Relaxed structures: Zn3B2Ge3C2

In Zn3B2Ge3C2, every Zn atom was replaced by Cd or Hg. Each began in the structure of Zn3B2Ge3C2, and the atoms and the lattice relaxed within its symmetry.

Zn3B2Ge3C2 (P-6m2), unstable to distortion according to a learned potential, relaxed in PBEsol (VASP):
{"group": "P-6m2", "cell": {"a": 3.473, "c": 12.227}, "sites": [["B", "2g", 0, 0, 0.2313], ["C", "1c", "1/3", "2/3", 0], ["C", "1f", "2/3", "1/3", 0.5], ["Ge", "1b", 0, 0, 0.5], ["Ge", "2h", "1/3", "2/3", 0.1658], ["Zn", "1a", 0, 0, 0], ["Zn", "2i", "2/3", "1/3", 0.3211]]}

Zn3B2Ge3C2 (P-6m2), unstable to distortion according to a learned potential, relaxed in SCAN (GPAW):
{"group": "P-6m2", "cell": {"a": 3.48, "c": 12.212}, "sites": [["B", "2g", 0, 0, 0.2319], ["C", "1c", "1/3", "2/3", 0], ["C", "1f", "2/3", "1/3", 0.5], ["Ge", "1b", 0, 0, 0.5], ["Ge", "2h", "1/3", "2/3", 0.1662], ["Zn", "1a", 0, 0, 0], ["Zn", "2i", "2/3", "1/3", 0.321]]}

Cd3B2Ge3C2 (P-6m2), unstable to distortion according to a learned potential, relaxed in PBEsol (VASP):
{"group": "P-6m2", "cell": {"a": 3.588, "c": 13.714}, "sites": [["B", "2g", 0, 0, 0.2037], ["C", "1c", "1/3", "2/3", 0], ["C", "1f", "2/3", "1/3", 0.5], ["Cd", "1a", 0, 0, 0], ["Cd", "2i", "2/3", "1/3", 0.3188], ["Ge", "1b", 0, 0, 0.5], ["Ge", "2h", "1/3", "2/3", 0.1564]]}

Hg3B2Ge3C2 (P-6m2), unstable to distortion according to a learned potential, relaxed in PBEsol (VASP) (doubtful):
{"group": "P-6m2", "cell": {"a": 3.55, "c": 14.862}, "sites": [["B", "2g", 0, 0, 0.1871], ["C", "1c", "1/3", "2/3", 0], ["C", "1f", "2/3", "1/3", 0.5], ["Ge", "1b", 0, 0, 0.5], ["Ge", "2h", "1/3", "2/3", 0.1593], ["Hg", "1a", 0, 0, 0], ["Hg", "2i", "2/3", "1/3", 0.3207]]}

Hg3B2Ge3C2 (P-6m2), held on the lattice of Zn3B2Ge3C2, relaxed in PBEsol (VASP):
{"group": "P-6m2", "cell": {"a": 3.473, "c": 12.227}, "sites": [["B", "2g", 0, 0, 0.2143], ["C", "1c", "1/3", "2/3", 0], ["C", "1f", "2/3", "1/3", 0.5], ["Ge", "1b", 0, 0, 0.5], ["Ge", "2h", "1/3", "2/3", 0.1647], ["Hg", "1a", 0, 0, 0], ["Hg", "2i", "2/3", "1/3", 0.3229]]}
